Relaxed structures: HfTiSi

The outermost plane of Ti on both faces of a (101) film of HfTiSi was replaced by V, Zr or Ta. The film has 18 atoms in its cell. They relaxed, at the in-plane lattice that an earlier step gave it.

A (101) film of HfTiSi, about 10 Å thick (on the ordered crystal's own axes), relaxed in PBEsol:
18
Lattice="8.1404 0 0 0 3.7239 0 0 0 22.2089" pbc="T T F"
Hf 1.528 0 6.823
Ti 6.61 0 6.889
Si 4.03 0 7.672
Si 8.099 1.862 7.808
Ti 5.611 1.862 8.589
Hf 2.447 1.862 9.118
Hf 7.913 0 9.781
Ti 4.734 0 10.256
Si 2.207 0 11.116
Si 6.409 1.862 11.093
Ti 3.883 1.862 11.953
Hf 0.704 1.862 12.428
Hf 6.169 0 13.091
Ti 3.006 0 13.619
Si 0.517 0 14.401
Si 4.587 1.862 14.537
Ti 2.007 1.862 15.32
Hf 7.089 1.862 15.386

A (101) film of HfTiSi, about 10 Å thick (on the ordered crystal's own axes), with V for the outermost Ti, spin-polarized, relaxed in PBEsol:
18
Lattice="8.1404 0 0 0 3.7239 0 0 0 21.5643" pbc="T T F"
Hf 1.466 0 6.5
V 6.529 0 6.851
Si 3.969 0 7.346
Si 8.057 1.862 7.473
Ti 5.577 1.862 8.291
Hf 2.402 1.862 8.786
Hf 7.906 0 9.471
Ti 4.731 0 9.925
Si 2.216 0 10.777
Si 6.401 1.862 10.787
Ti 3.886 1.862 11.639
Hf 0.711 1.862 12.093
Hf 6.214 0 12.778
Ti 3.04 0 13.273
Si 0.56 0 14.091
Si 4.648 1.862 14.218
V 2.088 1.862 14.714
Hf 7.151 1.862 15.065

A (101) film of HfTiSi, about 10 Å thick (on the ordered crystal's own axes), with Zr for the outermost Ti, relaxed in PBEsol:
18
Lattice="8.1404 0 0 0 3.7239 0 0 0 21.5643" pbc="T T F"
Zr 6.629 0 6.3
Hf 1.539 0 6.465
Si 4.031 0 7.363
Si 0.005 1.862 7.512
Ti 5.642 1.862 8.247
Hf 2.473 1.862 8.798
Hf 7.917 0 9.466
Ti 4.734 0 9.932
Si 2.21 0 10.802
Si 6.407 1.862 10.762
Ti 3.883 1.862 11.632
Hf 0.7 1.862 12.098
Hf 6.144 0 12.766
Ti 2.975 0 13.317
Si 0.472 0 14.052
Si 4.586 1.862 14.202
Hf 7.078 1.862 15.1
Zr 1.988 1.862 15.265

A (101) film of HfTiSi, about 10 Å thick (on the ordered crystal's own axes), with Ta for the outermost Ti, relaxed in PBEsol:
18
Lattice="8.1404 0 0 0 3.7239 0 0 0 21.5643" pbc="T T F"
Hf 1.507 0 6.464
Ta 6.644 0 6.581
Si 4.052 0 7.299
Si 0.005 1.862 7.532
Ti 5.65 1.862 8.259
Hf 2.47 1.862 8.784
Hf 7.913 0 9.466
Ti 4.726 0 9.93
Si 2.217 0 10.786
Si 6.4 1.862 10.778
Ti 3.89 1.862 11.634
Hf 0.704 1.862 12.098
Hf 6.147 0 12.781
Ti 2.967 0 13.306
Si 0.471 0 14.032
Si 4.565 1.862 14.265
Ta 1.973 1.862 14.983
Hf 7.11 1.862 15.1
